Relaxed structures: Zr2Ge

In Zr2Ge, every Ge atom was replaced by Al, Si, Ga or Sn. Each began in the structure of Zr2Ge, and the atoms and the lattice relaxed within its symmetry.

Zr2Ge (I4/mcm), relaxed in optB86b-vdW (VASP):
{"group": "I4/mcm", "cell": {"a": 6.643, "c": 5.412}, "sites": [["Ge", "4a", 0, 0, 0.25], ["Zr", "8h", 0.1557, 0.3443, 0.5]]}

Zr2Ge (I4/mcm), relaxed in TM (VASP):
{"group": "I4/mcm", "cell": {"a": 6.633, "c": 5.371}, "sites": [["Ge", "4a", 0, 0, 0.25], ["Zr", "8h", 0.1568, 0.3432, 0.5]]}

Zr2Al (I4/mcm), relaxed in PBEsol (our DFT code):
{"group": "I4/mcm", "cell": {"a": 6.781, "c": 5.317}, "sites": [["Al", "4a", 0, 0, 0.25], ["Zr", "8h", 0.151, 0.349, 0.5]]}

Zr2Al (I4/mcm), relaxed in TM (VASP):
{"group": "I4/mcm", "cell": {"a": 6.807, "c": 5.367}, "sites": [["Al", "4a", 0, 0, 0.25], ["Zr", "8h", 0.1521, 0.3479, 0.5]]}

Zr2Al (I4/mcm), relaxed in HISS (our DFT code):
{"group": "I4/mcm", "cell": {"a": 6.875, "c": 5.349}, "sites": [["Al", "4a", 0, 0, 0.25], ["Zr", "8h", 0.151, 0.349, 0.5]]}

Zr2Si (I4/mcm), relaxed in TM (VASP):
{"group": "I4/mcm", "cell": {"a": 6.592, "c": 5.276}, "sites": [["Si", "4a", 0, 0, 0.25], ["Zr", "8h", 0.1581, 0.3419, 0.5]]}

Zr2Ga (I4/mcm), relaxed in r2SCAN+SOC (our DFT code):
{"group": "I4/mcm", "cell": {"a": 6.701, "c": 5.44}, "sites": [["Ga", "4a", 0, 0, 0.25], ["Zr", "8h", 0.154, 0.346, 0.5]]}

Zr2Ga (I4/mcm), relaxed in HSE06 (our DFT code):
{"group": "I4/mcm", "cell": {"a": 6.708, "c": 5.42}, "sites": [["Ga", "4a", 0, 0, 0.25], ["Zr", "8h", 0.1531, 0.3469, 0.5]]}

Zr2Ga (I4/mcm), relaxed in HISS (our DFT code):
{"group": "I4/mcm", "cell": {"a": 6.761, "c": 5.347}, "sites": [["Ga", "4a", 0, 0, 0.25], ["Zr", "8h", 0.153, 0.347, 0.5]]}

Zr2Sn (I4/mcm), relaxed in optB86b-vdW (VASP):
{"group": "I4/mcm", "cell": {"a": 6.886, "c": 5.729}, "sites": [["Sn", "4a", 0, 0, 0.25], ["Zr", "8h", 0.1491, 0.3509, 0]]}

Zr2Sn (I4/mcm), relaxed in TM (VASP):
{"group": "I4/mcm", "cell": {"a": 6.888, "c": 5.689}, "sites": [["Sn", "4a", 0, 0, 0.25], ["Zr", "8h", 0.1506, 0.3494, 0]]}

Zr2Sn (I4/mcm), relaxed in HISS (our DFT code):
{"group": "I4/mcm", "cell": {"a": 6.938, "c": 5.639}, "sites": [["Sn", "4a", 0, 0, 0.25], ["Zr", "8h", 0.1501, 0.3499, 0.5]]}

Zr2Si (I4/mcm), held on the lattice of Zr2Ge, relaxed in r2SCAN (our DFT code):
{"group": "I4/mcm", "cell": {"a": 6.668, "c": 5.408}, "sites": [["Si", "4a", 0, 0, 0.25], ["Zr", "8h", 0.158, 0.342, 0.5]]}

Zr2Si (I4/mcm), held on the lattice of Zr2Ge, relaxed in PBEsol (our DFT code):
{"group": "I4/mcm", "cell": {"a": 6.592, "c": 5.366}, "sites": [["Si", "4a", 0, 0, 0.25], ["Zr", "8h", 0.158, 0.342, 0.5]]}

Zr2Si (I4/mcm), held on the lattice of Zr2Ge, relaxed in TM (VASP):
{"group": "I4/mcm", "cell": {"a": 6.634, "c": 5.371}, "sites": [["Si", "4a", 0, 0, 0.25], ["Zr", "8h", 0.1586, 0.3414, 0.5]]}

Zr2Si (I4/mcm), held on the lattice of Zr2Ge, relaxed in r2SCAN+SOC (our DFT code):
{"group": "I4/mcm", "cell": {"a": 6.667, "c": 5.408}, "sites": [["Si", "4a", 0, 0, 0.25], ["Zr", "8h", 0.158, 0.342, 0.5]]}

Zr2Si (I4/mcm), held on the lattice of Zr2Ge, relaxed in HSE06 (our DFT code):
{"group": "I4/mcm", "cell": {"a": 6.654, "c": 5.39}, "sites": [["Si", "4a", 0, 0, 0.25], ["Zr", "8h", 0.158, 0.342, 0.5]]}

Zr2Si (I4/mcm), held on the lattice of Zr2Ge, relaxed in HISS (our DFT code):
{"group": "I4/mcm", "cell": {"a": 6.658, "c": 5.367}, "sites": [["Si", "4a", 0, 0, 0.25], ["Zr", "8h", 0.1578, 0.3422, 0.5]]}
